Relaxed structures: CaS

In CaS, a fraction x of the S atoms was replaced by O. Every composition used one cell of 8 atoms with 4 of these sites, and the atoms and the lattice relaxed.

Ca4S3O (Pm-3m), unstable to distortion according to a learned potential, relaxed in PBE (VASP):
{"group": "Pm-3m", "cell": {"a": 5.548}, "sites": [["Ca", "1a", 0, 0, 0], ["Ca", "3c", 0, 0.5, 0.5], ["O", "1b", 0.5, 0.5, 0.5], ["S", "3d", 0, 0, 0.5]]}

Ca2SO (P4/mmm), relaxed in PBEsol (Quantum ESPRESSO):
{"group": "P4/mmm", "cell": {"a": 3.733, "c": 5.288}, "sites": [["Ca", "1a", 0, 0, 0], ["Ca", "1d", 0.5, 0.5, 0.5], ["O", "1b", 0, 0, 0.5], ["S", "1c", 0.5, 0.5, 0]]}

Ca2SO (P4/mmm), relaxed in PBE (VASP):
{"group": "P4/mmm", "cell": {"a": 3.785, "c": 5.358}, "sites": [["Ca", "1a", 0, 0, 0], ["Ca", "1d", 0.5, 0.5, 0.5], ["O", "1b", 0, 0, 0.5], ["S", "1c", 0.5, 0.5, 0]]}

Ca4SO3 (Pm-3m), unstable to distortion according to a learned potential, relaxed in PBE (VASP):
{"group": "Pm-3m", "cell": {"a": 5.12}, "sites": [["Ca", "1b", 0.5, 0.5, 0.5], ["Ca", "3d", 0, 0, 0.5], ["O", "3c", 0, 0.5, 0.5], ["S", "1a", 0, 0, 0]]}
